Crystal record: Ta2CO (P-6m2)

Ta2CO was derived from Nb2CO (P-6m2; itself made from NbN by substitution) by replacing Nb by Ta.

How was it computed?
The geometry is from PBE (VASP, 520 eV cutoff) under symmetry constraints. Values from the machine-learned potential SevenNet-0 follow a separate relaxation.

Computing times, on virtual CPUs of a shared server
Method | k-points | One run
PBE (VASP) | 14×14×6 | 99 s on 1 CPU
r2SCAN (VASP) | 14×14×6 | 6.6 min on 1 CPU
SevenNet-0 | n/a | under 1 s on 1 CPU
One run is the wall time to compute the 4-atom cell from scratch, at fixed geometry with those k-points, plus any analysis of its bands, orbitals and charges, which differs between methods.

The density of states is a broadened average over interpolated bands, and can be 20% or more from the value at the Fermi level itself. The formation energy's elemental references include diamond-cubic C.

What does the calculation predict?
Formation energy (eV/atom): PBE gives −1.122
Volume per atom (Å³): PBE gives 11.41, SevenNet-0 gives 11.28
Bulk modulus (GPa): SevenNet-0 gives 234
Density of states at E_F (states/eV per atom): PBE gives 0.04

It has no band gap in PBE, and the states at the Fermi level are mainly Ta d.

What is known of its stability?
At 0 K, SevenNet-0 finds it unstable, with imaginary vibration at the zone centre (down to 268i cm⁻¹).

Where are the atoms?
data_Ta2CO
_symmetry_space_group_name_H-M 'P-6m2'
_symmetry_Int_Tables_number 187
_cell_length_a 2.983
_cell_length_b 2.983
_cell_length_c 5.925
_cell_angle_alpha 90
_cell_angle_beta 90
_cell_angle_gamma 120
loop_
_atom_site_label
_atom_site_fract_x
_atom_site_fract_y
_atom_site_fract_z
C1 0.6667 0.3333 0
O1 0.6667 0.3333 0.5
Ta1 0 0 0.2391